Relaxed structures: NaScPb2O6

Biaxial strain was applied to NaScPb2O6 in the (10-10) plane. Positive strain is tensile. The atoms and the rest of the lattice relaxed, so that the only stress is the imposed one.

NaScPb2O6 (R3), -0.5% biaxial strain in the (10-10) plane, relaxed in r2SCAN:
10
Lattice="-2.7791 4.8903 1.62 2.7791 4.8903 1.6201 0 4.8898 -3.2386" pbc="T T T"
O 1.041 8.021 -1.606
Na 2.776 9.773 -1.614
O -0.881 5.689 -1.288
O 1.555 5.686 -0.126
O -1.902 8.023 -0.107
Pb 0.003 4.079 -0.001
Sc 0 7.179 0.004
Pb -0.003 11.454 -0.005
O -0.665 5.688 1.415
O 0.856 8.021 1.715

NaScPb2O6 (R3), -0.5% biaxial strain in the (10-10) plane, relaxed in PBEsol:
10
Lattice="-2.7819 4.8898 1.6216 2.7819 4.8898 1.6216 0 4.8895 -3.242" pbc="T T T"
Na -0.003 4.893 -3.237
O 1.041 8.017 -1.599
O -0.873 5.692 -1.284
O 1.548 5.689 -0.121
O -1.896 8.019 -0.111
Pb 0.003 4.071 -0.001
Sc 0 7.178 0.003
Pb -0.002 11.449 -0.005
O -0.666 5.691 1.406
O 0.849 8.017 1.712

NaScPb2O6 (R3), +0.5% biaxial strain in the (10-10) plane, relaxed in r2SCAN:
10
Lattice="-2.807 4.9391 1.605 2.807 4.9391 1.605 0 4.9397 -3.212" pbc="T T T"
O 1.049 8.099 -1.597
O -0.897 5.746 -1.278
O 1.557 5.749 -0.131
O -1.916 8.097 -0.103
Pb -0.003 4.128 0.001
Sc 0 7.242 -0.004
Pb 0.003 11.578 0.005
O -0.668 5.746 1.408
O 0.872 8.099 1.696
Na 0.003 9.868 3.205

NaScPb2O6 (R3), +0.5% biaxial strain in the (10-10) plane, relaxed in PBEsol:
10
Lattice="-2.8099 4.9387 1.6067 2.8098 4.9387 1.6067 0 4.9393 -3.2153" pbc="T T T"
O 1.05 8.095 -1.589
O -0.89 5.749 -1.274
O 1.549 5.751 -0.126
O -1.91 8.093 -0.107
Pb -0.003 4.12 0.001
Sc 0 7.241 -0.004
Pb 0.002 11.574 0.005
O -0.668 5.75 1.399
Na -2.807 4.94 1.602
O 0.866 8.095 1.693

NaScPb2O6 (R3), +1% biaxial strain in the (10-10) plane, relaxed in r2SCAN:
10
Lattice="-2.821 4.9634 1.5975 2.821 4.9634 1.5974 0 4.9648 -3.1994" pbc="T T T"
O 1.053 8.139 -1.593
O -0.905 5.774 -1.273
O 1.558 5.78 -0.134
O -1.924 8.133 -0.101
Pb -0.006 4.153 0.001
Sc 0.001 7.274 -0.008
Pb 0.005 11.64 0.009
O -0.669 5.776 1.404
O 0.88 8.138 1.687
Na 0.006 9.915 3.185

NaScPb2O6 (R3), +1% biaxial strain in the (10-10) plane, relaxed in PBEsol:
10
Lattice="-2.8239 4.9629 1.5991 2.8238 4.9629 1.5991 0 4.9644 -3.2028" pbc="T T T"
O 1.054 8.134 -1.586
O -0.898 5.777 -1.269
O 1.55 5.783 -0.129
O -1.917 8.13 -0.105
Pb -0.006 4.144 0.001
Sc 0.001 7.273 -0.008
Pb 0.005 11.636 0.008
O -0.669 5.779 1.395
Na -2.817 4.963 1.589
O 0.874 8.133 1.683

NaScPb2O6 (R3), +1% biaxial strain in the (10-10) plane, other dimensions held, relaxed in r2SCAN:
10
Lattice="-2.821 4.9638 1.6126 2.821 4.9638 1.6126 0 4.9638 -3.2251" pbc="T T T"
O 1.049 8.134 -1.606
O -0.908 5.776 -1.273
O 1.559 5.779 -0.141
O -1.927 8.131 -0.097
Pb -0.003 4.149 0.001
Sc 0.001 7.273 -0.003
Pb 0.003 11.642 0.006
O -0.659 5.777 1.416
Na -2.817 4.963 1.607
O 0.881 8.134 1.702

NaScPb2O6 (R3), +1% biaxial strain in the (10-10) plane, other dimensions held, relaxed in PBEsol:
10
Lattice="-2.8238 4.9634 1.6142 2.8238 4.9634 1.6142 0 4.9634 -3.2284" pbc="T T T"
O 1.05 8.129 -1.598
O -0.901 5.779 -1.269
O 1.552 5.782 -0.137
O -1.92 8.127 -0.101
Pb -0.003 4.141 0.001
Sc 0 7.271 -0.003
Pb 0.003 11.638 0.006
O -0.66 5.78 1.407
Na -2.82 4.974 1.609
O 0.875 8.13 1.698
